Relaxed structures: YHF

Hydrostatic pressure was applied to YHF. The atoms and the lattice relaxed at each pressure.

YHF (F-43m), unstable to distortion according to a learned potential, relaxed in PBE (GPAW):
{"group": "F-43m", "cell": {"a": 5.409}, "sites": [["F", "4d", 0.25, 0.25, 0.75], ["H", "4c", 0.25, 0.25, 0.25], ["Y", "4a", 0, 0, 0]]}

YHF (F-43m), at 4 GPa, relaxed in PBE (GPAW):
{"group": "F-43m", "cell": {"a": 5.335}, "sites": [["F", "4d", 0.25, 0.25, 0.75], ["H", "4c", 0.25, 0.25, 0.25], ["Y", "4a", 0, 0, 0]]}

YHF (F-43m), at 8 GPa, relaxed in PBE (GPAW):
{"group": "F-43m", "cell": {"a": 5.274}, "sites": [["F", "4d", 0.25, 0.25, 0.75], ["H", "4c", 0.25, 0.25, 0.25], ["Y", "4a", 0, 0, 0]]}

YHF (F-43m), at 12 GPa, relaxed in PBE (GPAW):
{"group": "F-43m", "cell": {"a": 5.22}, "sites": [["F", "4d", 0.25, 0.25, 0.75], ["H", "4c", 0.25, 0.25, 0.25], ["Y", "4a", 0, 0, 0]]}
